Relaxed structures: ScNbO4

Hydrostatic pressure was applied to ScNbO4. The atoms and the lattice relaxed at each pressure.

ScNbO4 (P-4m2), at 5 GPa, relaxed in PBE (Quantum ESPRESSO):
{"group": "P-4m2", "cell": {"a": 3.488, "c": 5.17}, "sites": [["Nb", "1a", 0, 0, 0], ["O", "2g", 0, 0.5, 0.1774], ["O", "2g", 0, 0.5, 0.7056], ["Sc", "1c", 0.5, 0.5, 0.5]]}

ScNbO4 (P-4m2), at 10 GPa, relaxed in PBE (Quantum ESPRESSO):
{"group": "P-4m2", "cell": {"a": 3.467, "c": 5.103}, "sites": [["Nb", "1a", 0, 0, 0], ["O", "2g", 0, 0.5, 0.1828], ["O", "2g", 0, 0.5, 0.7089], ["Sc", "1c", 0.5, 0.5, 0.5]]}

ScNbO4 (P-4m2), at 15 GPa, relaxed in PBE (Quantum ESPRESSO):
{"group": "P-4m2", "cell": {"a": 3.448, "c": 5.047}, "sites": [["Nb", "1a", 0, 0, 0], ["O", "2g", 0, 0.5, 0.1875], ["O", "2g", 0, 0.5, 0.7118], ["Sc", "1c", 0.5, 0.5, 0.5]]}

ScNbO4 (P-4m2), at 20 GPa, relaxed in PBE (Quantum ESPRESSO):
{"group": "P-4m2", "cell": {"a": 3.43, "c": 4.998}, "sites": [["Nb", "1a", 0, 0, 0], ["O", "2g", 0, 0.5, 0.1917], ["O", "2g", 0, 0.5, 0.7145], ["Sc", "1c", 0.5, 0.5, 0.5]]}
